Relaxed structures: TaW3S5Se3

Biaxial strain was applied to TaW3S5Se3 in the (100) plane. Positive strain is tensile. Indices refer to the conventional cell of the ordered crystal (Cm). The atoms and the rest of the lattice relaxed, so that the only stress is the imposed one.

TaW3S5Se3 (Cm), relaxed in rev-vdW-DF2 (VASP):
{"group": "Cm", "cell": {"a": 25.709, "b": 3.26, "c": 5.645, "beta": 102.34}, "sites": [["S", "2a", 0.0643, 0.5, 0.2383], ["S", "2a", 0.188, 0.5, 0.3591], ["S", "2a", 0.3095, 0, 0.6421], ["S", "2a", 0.3122, 0.5, 0.1379], ["S", "2a", 0.4354, 0, 0.7647], ["Se", "2a", 0.0587, 0, 0.7327], ["Se", "2a", 0.1934, 0, 0.8632], ["Se", "2a", 0.4411, 0.5, 0.2634], ["Ta", "2a", 0.3725, 0.5, 0.5404], ["W", "2a", 0.1261, 0, 0.4589], ["W", "2a", 0.1261, 0.5, 0.971], ["W", "2a", 0.3728, 0, 0.0283]]}

TaW3S5Se3 (Cm), -2% biaxial strain in the (100) plane, relaxed in r2SCAN+D3(BJ) (VASP):
{"group": "Cm", "cell": {"a": 25.856, "b": 3.195, "c": 5.533, "beta": 102.01}, "sites": [["S", "2a", 0.0646, 0.5, 0.2382], ["S", "2a", 0.1877, 0.5, 0.3584], ["S", "2a", 0.3097, 0, 0.6422], ["S", "2a", 0.3123, 0.5, 0.1386], ["S", "2a", 0.4352, 0, 0.7644], ["Se", "2a", 0.059, 0, 0.7329], ["Se", "2a", 0.1932, 0, 0.8627], ["Se", "2a", 0.4407, 0.5, 0.2636], ["Ta", "2a", 0.3725, 0.5, 0.5409], ["W", "2a", 0.1261, 0, 0.4597], ["W", "2a", 0.1262, 0.5, 0.9697], ["W", "2a", 0.3728, 0, 0.0287]]}

TaW3S5Se3 (Cm), -2% biaxial strain in the (100) plane, relaxed in rev-vdW-DF2 (VASP):
{"group": "Cm", "cell": {"a": 25.865, "b": 3.195, "c": 5.532, "beta": 101.93}, "sites": [["S", "2a", 0.0641, 0.5, 0.2385], ["S", "2a", 0.1884, 0.5, 0.3591], ["S", "2a", 0.3091, 0, 0.6417], ["S", "2a", 0.3113, 0.5, 0.1375], ["S", "2a", 0.4357, 0, 0.7643], ["Se", "2a", 0.0581, 0, 0.733], ["Se", "2a", 0.1942, 0, 0.8636], ["Se", "2a", 0.4416, 0.5, 0.2636], ["Ta", "2a", 0.3724, 0.5, 0.5388], ["W", "2a", 0.1262, 0, 0.4605], ["W", "2a", 0.1263, 0.5, 0.9699], ["W", "2a", 0.3727, 0, 0.0295]]}

TaW3S5Se3 (Cm), -1% biaxial strain in the (100) plane, relaxed in r2SCAN+D3(BJ) (VASP):
{"group": "Cm", "cell": {"a": 25.786, "b": 3.227, "c": 5.589, "beta": 102.21}, "sites": [["S", "2a", 0.0647, 0.5, 0.2382], ["S", "2a", 0.1875, 0.5, 0.3584], ["S", "2a", 0.3099, 0, 0.6424], ["S", "2a", 0.3127, 0.5, 0.1388], ["S", "2a", 0.4351, 0, 0.7645], ["Se", "2a", 0.0593, 0, 0.7328], ["Se", "2a", 0.1928, 0, 0.8624], ["Se", "2a", 0.4404, 0.5, 0.2635], ["Ta", "2a", 0.3725, 0.5, 0.5415], ["W", "2a", 0.1261, 0, 0.459], ["W", "2a", 0.1262, 0.5, 0.9703], ["W", "2a", 0.3728, 0, 0.0282]]}

TaW3S5Se3 (Cm), -1% biaxial strain in the (100) plane, relaxed in rev-vdW-DF2 (VASP):
{"group": "Cm", "cell": {"a": 25.78, "b": 3.228, "c": 5.588, "beta": 102.16}, "sites": [["S", "2a", 0.0641, 0.5, 0.2382], ["S", "2a", 0.1882, 0.5, 0.3592], ["S", "2a", 0.3092, 0, 0.6418], ["S", "2a", 0.3117, 0.5, 0.1377], ["S", "2a", 0.4356, 0, 0.7647], ["Se", "2a", 0.0584, 0, 0.7326], ["Se", "2a", 0.1938, 0, 0.8635], ["Se", "2a", 0.4414, 0.5, 0.2637], ["Ta", "2a", 0.3725, 0.5, 0.5398], ["W", "2a", 0.1261, 0, 0.4596], ["W", "2a", 0.1262, 0.5, 0.9704], ["W", "2a", 0.3727, 0, 0.0289]]}

TaW3S5Se3 (Cm), +1% biaxial strain in the (100) plane, relaxed in r2SCAN+D3(BJ) (VASP):
{"group": "Cm", "cell": {"a": 25.65, "b": 3.292, "c": 5.702, "beta": 102.57}, "sites": [["S", "2a", 0.065, 0.5, 0.2382], ["S", "2a", 0.1871, 0.5, 0.358], ["S", "2a", 0.3104, 0, 0.6432], ["S", "2a", 0.3135, 0.5, 0.1393], ["S", "2a", 0.4347, 0, 0.7647], ["Se", "2a", 0.0599, 0, 0.7328], ["Se", "2a", 0.1921, 0, 0.8618], ["Se", "2a", 0.44, 0.5, 0.263], ["Ta", "2a", 0.3726, 0.5, 0.5424], ["W", "2a", 0.126, 0, 0.4575], ["W", "2a", 0.126, 0.5, 0.9713], ["W", "2a", 0.3729, 0, 0.0277]]}

TaW3S5Se3 (Cm), +1% biaxial strain in the (100) plane, relaxed in rev-vdW-DF2 (VASP):
{"group": "Cm", "cell": {"a": 25.636, "b": 3.293, "c": 5.701, "beta": 102.53}, "sites": [["S", "2a", 0.0644, 0.5, 0.2382], ["S", "2a", 0.1877, 0.5, 0.3589], ["S", "2a", 0.3097, 0, 0.6425], ["S", "2a", 0.3126, 0.5, 0.1382], ["S", "2a", 0.4353, 0, 0.7649], ["Se", "2a", 0.059, 0, 0.7326], ["Se", "2a", 0.1931, 0, 0.8628], ["Se", "2a", 0.4409, 0.5, 0.2633], ["Ta", "2a", 0.3725, 0.5, 0.541], ["W", "2a", 0.126, 0, 0.4581], ["W", "2a", 0.1261, 0.5, 0.9715], ["W", "2a", 0.3728, 0, 0.028]]}

TaW3S5Se3 (Cm), +2% biaxial strain in the (100) plane, relaxed in r2SCAN+D3(BJ) (VASP):
{"group": "Cm", "cell": {"a": 25.583, "b": 3.325, "c": 5.759, "beta": 102.74}, "sites": [["S", "2a", 0.0651, 0.5, 0.2383], ["S", "2a", 0.1869, 0.5, 0.3578], ["S", "2a", 0.3106, 0, 0.6437], ["S", "2a", 0.3138, 0.5, 0.1396], ["S", "2a", 0.4345, 0, 0.7648], ["Se", "2a", 0.0602, 0, 0.7329], ["Se", "2a", 0.1918, 0, 0.8614], ["Se", "2a", 0.4397, 0.5, 0.2627], ["Ta", "2a", 0.3726, 0.5, 0.5427], ["W", "2a", 0.126, 0, 0.4568], ["W", "2a", 0.126, 0.5, 0.9718], ["W", "2a", 0.3729, 0, 0.0276]]}

TaW3S5Se3 (Cm), +2% biaxial strain in the (100) plane, relaxed in rev-vdW-DF2 (VASP):
{"group": "Cm", "cell": {"a": 25.564, "b": 3.325, "c": 5.758, "beta": 102.7}, "sites": [["S", "2a", 0.0645, 0.5, 0.2381], ["S", "2a", 0.1875, 0.5, 0.3586], ["S", "2a", 0.31, 0, 0.6431], ["S", "2a", 0.313, 0.5, 0.1386], ["S", "2a", 0.4351, 0, 0.7651], ["Se", "2a", 0.0592, 0, 0.7325], ["Se", "2a", 0.1927, 0, 0.8624], ["Se", "2a", 0.4407, 0.5, 0.2631], ["Ta", "2a", 0.3725, 0.5, 0.5416], ["W", "2a", 0.126, 0, 0.4572], ["W", "2a", 0.126, 0.5, 0.9719], ["W", "2a", 0.3729, 0, 0.0279]]}

TaW3S5Se3 (Cm), +2% biaxial strain in the (100) plane, other dimensions held, relaxed in r2SCAN+D3(BJ) (VASP):
{"group": "Cm", "cell": {"a": 25.741, "b": 3.325, "c": 5.759, "beta": 102.63}, "sites": [["S", "2a", 0.0655, 0.5, 0.239], ["S", "2a", 0.1865, 0.5, 0.3575], ["S", "2a", 0.311, 0, 0.6441], ["S", "2a", 0.3141, 0.5, 0.1399], ["S", "2a", 0.4341, 0, 0.7641], ["Se", "2a", 0.0606, 0, 0.7335], ["Se", "2a", 0.1914, 0, 0.8611], ["Se", "2a", 0.4394, 0.5, 0.262], ["Ta", "2a", 0.3725, 0.5, 0.5425], ["W", "2a", 0.126, 0, 0.457], ["W", "2a", 0.126, 0.5, 0.9719], ["W", "2a", 0.3729, 0, 0.0275]]}

TaW3S5Se3 (Cm), +2% biaxial strain in the (100) plane, other dimensions held, relaxed in rev-vdW-DF2 (VASP):
{"group": "Cm", "cell": {"a": 25.731, "b": 3.325, "c": 5.758, "beta": 102.58}, "sites": [["S", "2a", 0.0649, 0.5, 0.239], ["S", "2a", 0.1872, 0.5, 0.3583], ["S", "2a", 0.3103, 0, 0.6434], ["S", "2a", 0.3133, 0.5, 0.1389], ["S", "2a", 0.4346, 0, 0.7642], ["Se", "2a", 0.0597, 0, 0.7333], ["Se", "2a", 0.1923, 0, 0.862], ["Se", "2a", 0.4402, 0.5, 0.2623], ["Ta", "2a", 0.3725, 0.5, 0.5413], ["W", "2a", 0.126, 0, 0.4575], ["W", "2a", 0.126, 0.5, 0.9721], ["W", "2a", 0.3728, 0, 0.0276]]}
